Zr8CuRuRh2 (I4/mmm)

This crystal was modelled from Zr4RuRh (P4/mmm) by replacing 50% of the Ru by Cu in an ordered pattern.

r2SCAN: meta-GGA DFT, gave the structure
HSE06: hybrid DFT, relaxed for itself
PBEsol: plane-wave DFT, relaxed for itself
PET-OMAD-S: machine-learned potential, relaxed for itself

Computing times, on virtual CPUs of a shared AMD EPYC server
Method | k-points | One run
r2SCAN | 7×7×7 | 2.2 min on 1 CPU
PBEsol | 7×7×7 | 74 s on 1 CPU
r2SCAN+SOC | 7×7×7 | 92 s on 6 CPUs
HSE06 | 7×7×7 | 65 s on 16 CPUs
PET-OMAD-S | n/a | under 1 s on 1 CPU
PBEsol+DMFT (w2dynamics) | 8×8×8 | not given
One run is the wall time to compute the 12-atom cell from scratch, at fixed geometry with those k-points, plus any analysis of its bands, orbitals and charges, which differs between methods. DMFT's k-points and times are for primitive cells, which can have fewer atoms, and one run covers its bands and all the iterations of its loop.

HSE06 tends to make a metal's bands too wide and its moments too large, so a GGA is often nearer to measurement. The density of states is a broadened average over interpolated bands, and can be 20% or more from the value at the Fermi level itself.

Formation energy (eV/atom): r2SCAN gives −0.443, HSE06 gives −0.499, PBEsol gives −0.414, PET-OMAD-S gives −0.417
Volume per atom (Å³): r2SCAN gives 19.23, HSE06 gives 19.12, PBEsol gives 18.64, PET-OMAD-S gives 18.60
Bulk modulus (GPa): PBEsol gives 141, PET-OMAD-S gives 127
Density of states within 0.4 eV of E_F (states/eV per atom): r2SCAN gives 0.74, HSE06 gives 0.55, PBEsol gives 0.79
Shear modulus (GPa): PBEsol gives 55, PET-OMAD-S gives 50
Debye temperature from elasticity (K): PBEsol gives 327, PET-OMAD-S gives 313

It has no band gap in r2SCAN. It has none in HSE06 either. Dynamical mean-field theory (PBEsol+DMFT in w2dynamics; U = 4.5 eV and J = 0.67 eV on Rh d; U = 4.7 eV and J = 0.62 eV on Ru d) describes the paramagnet at 600 K. Such results depend on U and J. The paramagnet is a Fermi liquid. It has a mass enhancement of 1.0 and no large unscreened d moment.

At 0 K, r2SCAN finds no imaginary vibration at the zone centre.

data_Zr8CuRuRh2
_symmetry_space_group_name_H-M 'I4/mmm'
_symmetry_Int_Tables_number 139
_cell_length_a 4.651
_cell_length_b 4.651
_cell_length_c 21.336
_cell_angle_alpha 90
_cell_angle_beta 90
_cell_angle_gamma 90
loop_
_atom_site_label
_atom_site_fract_x
_atom_site_fract_y
_atom_site_fract_z
Zr1 0 0 0.1733
Zr2 0 0 0.3268
Zr3 0 0.5 0.0765
Cu1 0 0 0
Ru1 0 0 0.5
Rh1 0 0.5 0.25